Crystal record: Cs6PBi (R-3m)

Cs6PBi was derived from Cs6SbBi (R-3m; itself made from Cs3Bi by substitution) by replacing Sb by P.

Method
The geometry is from PBEsol (VASP, 450 eV cutoff) under symmetry constraints. Single-point runs followed with the hybrid HSE06@PBE (GPAW). Values from the machine-learned potential PET-OMAD-S follow a separate relaxation.

Computing times, on virtual CPUs of a shared server
Method | k-points | One run
PBEsol (VASP) | 4×4×4 | not given
HSE06@PBE (GPAW) | 3×3×3 | 6.1 min on 4 CPUs
PET-OMAD-S | n/a | under 1 s on 1 CPU
One run is the wall time to compute the 8-atom cell from scratch, at fixed geometry with those k-points, plus any analysis of its bands, orbitals and charges, which differs between methods.

A machine-learned potential finds that this structure, once disturbed, distorts and gains at least 38 meV per atom. The HSE06@PBE k-mesh misses a band edge, which was reached by a step of 0.15 eV along the PBEsol bands. Spin-orbit coupling is left out of the properties listed below, though the crystal holds Bi. The formation energy's elemental references include orthorhombic P.

Structure
The crystal is trigonal (R-3m). Its primitive cell in fractional coordinates:
a, b, c = 6.301, 6.301, 10.856 Å; α, β, γ = 90°, 106.87°, 120°
P 0 0.5 0.5
Cs 0.7715 0.3857 0.1572
Cs 0.2673 0.1337 0.401
Cs 0.4792 0.7396 0.2188
Cs 0.7327 0.8663 0.599
Cs 0.2285 0.6143 0.8428
Cs 0.5208 0.2604 0.7812
Bi 0 0 0

Stability
At 0 K, PBEsol finds no imaginary vibration at the zone centre, though PET-OMAD-S finds it unstable, with imaginary vibration in a supercell of 32 atoms (down to 45i cm⁻¹).

Properties
Property | PBEsol | HSE06@PBE | PET-OMAD-S
Band gap (eV) | 0.59 | 1.32 | n/a
Formation energy (eV/atom) | −0.260 | n/a | −0.267
Volume per atom (Å³) | 43.96 | n/a | 43.40
Bulk modulus (GPa) | n/a | n/a | 7

In PBEsol the gap is indirect; the valence edge is mainly P p and Bi p; the conduction edge is mainly Cs s and Bi s. Local-orbital PBEsol+D3(BJ) in the program SIESTA disagrees on the formation energy, giving −0.509 eV/atom.